Trigonal Ba2SrCaBi2Br2 from first principles

This crystal was derived from BaCaBiBr (R-3m) by replacing 50% of the Ca by Sr in an ordered pattern.

How was it computed?
We optimised the atoms and lattice with plane-wave r2SCAN in our DFT code, keeping the symmetry. We then ran AM05+SOC (VASP) on the result. For comparison we relaxed it with PBEsol (our DFT code).

Computing times, on virtual CPUs of a shared AMD EPYC server
Method | k-points | One run
r2SCAN (our DFT code) | 5×5×5 | 91 s on 1 CPU
PBEsol (our DFT code) | 5×5×5 | 43 s on 1 CPU
AM05+SOC (VASP) | 5×5×5 | not given
r2SCAN+D4 (our DFT code) | 5×5×5 | 52 s on 1 CPU
DD-r2SCANH (VASP) | 3×3×3 | not given
HSE06 (our DFT code) | 3×3×3 | 53 s on 2 CPUs
One run is the wall time to compute the 8-atom cell from scratch, at fixed geometry with those k-points, plus any analysis of its bands, orbitals and charges, which differs between methods. One run of DD-r2SCANH (VASP) leaves out the run for its permittivity.

The formation energy's elemental references include the Br2 molecule.

Where are the atoms?
The crystal is trigonal (R3m). Its primitive cell in extended XYZ format, in Å:
8
Lattice="2.6998 4.6762 0 -2.6998 4.6762 0 0 -3.1175 13.0579" pbc="T T T"
Sr 0 0 11.851
Ca 0 6.235 1.225
Br 0 0 7.67
Br 0 6.235 5.384
Ba 0 0 4.278
Ba 0 6.235 8.762
Bi 0 3.117 2.185
Bi 0 3.117 10.877

What does the calculation predict?
Property | Method and value
Band gap (eV) | r2SCAN gives 2.20, PBEsol gives 1.77, AM05+SOC gives 1.34
Formation energy (eV/atom) | r2SCAN gives −1.706, PBEsol gives −1.477
Volume per atom (Å³) | r2SCAN gives 41.21, PBEsol gives 39.44
Mean static permittivity | r2SCAN gives 10.8, PBEsol gives 11.6
Bulk modulus (GPa) | PBEsol gives 28
Harmonic-mean electron mass (m_e) | PBEsol gives 0.206

In r2SCAN the valence edge is mainly Bi p. The hybrid DD-r2SCANH in the program VASP disagrees on the band gap, giving 2.94 eV. OFR2 in the program VASP has no result, as it failed a test of convergence.

What is known of its stability?
At 0 K, r2SCAN finds no imaginary vibration at the zone centre. Its r2SCAN energy of mixing from BaCaBiBr and BaSrBiBr in the R-3m structure is +6 meV/atom.